TlMnO3 (R3c)

This crystal was derived from TlNiO3 (R3c) by replacing Ni by Mn.

VASP relaxed the cell in PBE, with PBE PAW potentials (O, Mn_pv, Tl_d), a 520 eV cutoff, Gaussian smearing of 0.1 eV. A copy was also relaxed with the machine-learned potential PET-OMat-S.

Computing times, on virtual CPUs of a shared server
Method | k-points | Work | Runs | Total CPU time
PBE (VASP) | 7×7×7 | 5 cells of 10 atoms, relaxed | 59 | 8 h
PET-OMat-S | n/a | 5 cells of 10 atoms, relaxed, some with phonons and elastic constants | 75 | 0.4 min
This crystal was computed as one of a series. A total includes any relaxation, mostly from another method's geometry, and further runs for band edges, spin states, other properties or references, whose cells and meshes can differ.

A machine-learned potential finds that this structure, once disturbed, distorts and gains at least 9 meV per atom. The relaxed crystal lies within 0.1 Å of the higher symmetry R-3c. In a test of crystals so near a higher symmetry, about one in twenty had stopped over 1 meV per atom short of its minimum. PBE often misses the gap of magnetic compounds like this one. The formation energy's elemental references include antiferromagnetic fcc Mn. The density of states is a broadened average over interpolated bands, and can be 20% or more from the value at the Fermi level itself. Bulk TlMnO3 was computed with parallel spins. At its relaxed geometry under PBE, one antiparallel start ends about 210 meV per magnetic atom higher, and no other order was tried.

Formation energy (eV/atom): PBE gives −1.150
Spin moment per atom (μB): PBE gives 0.70
Volume per atom (Å³): PBE gives 11.55, PET-OMat-S gives 12.28
Density of states within 0.4 eV of E_F (states/eV per atom): PBE gives 0.33

It has no band gap in PBE, and the states at the Fermi level are mainly Mn d, O p and Tl s.

At 0 K, PET-OMat-S finds it unstable, with imaginary vibration at the zone centre (down to 387i cm⁻¹).

The crystal is trigonal (R3c). Its primitive cell in POSCAR format:
TlMnO3
1.0
2.7321 1.5774 4.4675
-2.7321 1.5774 4.4675
0 -3.1547 4.4675
O Mn Tl
6 2 2
Direct
0.7453 0.1586 0.3304
0.1586 0.3304 0.7453
0.3304 0.7453 0.1586
0.8304 0.6586 0.2453
0.2453 0.8304 0.6586
0.6586 0.2453 0.8304
0.9942 0.9942 0.9942
0.4942 0.4942 0.4942
0.743 0.743 0.743
0.243 0.243 0.243